Relaxed structures: TiAlRu2

Films of TiAlRu2 with (110) faces were cut to different thicknesses. Each has the bulk's composition, and bare surfaces. The in-plane lattice was held at the bulk's, and all atoms relaxed.

The (110) surface of TiAlRu2 (Fm-3m), 4.3 Å film, relaxed in PBEsol (Quantum ESPRESSO):
8
Lattice="4.2594 0 0 0 6.0237 0 0 0 15.1299" pbc="T T F"
Al 2.13 3.012 6.439
Ti 2.13 0 6.566
Ru 0 1.577 6.597
Ru 0 4.447 6.597
Ru 2.13 1.435 8.533
Ru 2.13 4.589 8.533
Ti 0 3.012 8.564
Al 0 0 8.691

The (110) surface of TiAlRu2 (Fm-3m), 6.4 Å film, relaxed in PBEsol (Quantum ESPRESSO):
12
Lattice="4.2594 0 0 0 6.0237 0 0 0 17.2599" pbc="T T F"
Al 2.13 3.012 6.417
Ti 2.13 0 6.606
Ru 0 1.546 6.585
Ru 0 4.478 6.585
Al 0 0 8.63
Ru 2.13 1.496 8.63
Ti 0 3.012 8.63
Ru 2.13 4.527 8.63
Ti 2.13 0 10.654
Ru 0 1.546 10.675
Ru 0 4.478 10.675
Al 2.13 3.012 10.842

The (110) surface of TiAlRu2 (Fm-3m), 8.5 Å film, relaxed in PBEsol (Quantum ESPRESSO):
16
Lattice="4.2594 0 0 0 6.0237 0 0 0 19.3898" pbc="T T F"
Al 2.13 3.012 6.469
Ti 2.13 0 6.603
Ru 0 1.562 6.568
Ru 0 4.462 6.568
Al 0 0 8.627
Ru 2.13 1.495 8.631
Ti 0 3.012 8.619
Ru 2.13 4.529 8.631
Ti 2.13 0 10.77
Ru 0 1.517 10.758
Al 2.13 3.012 10.763
Ru 0 4.507 10.758
Ru 2.13 1.45 12.822
Ti 0 3.012 12.787
Ru 2.13 4.574 12.822
Al 0 0 12.921
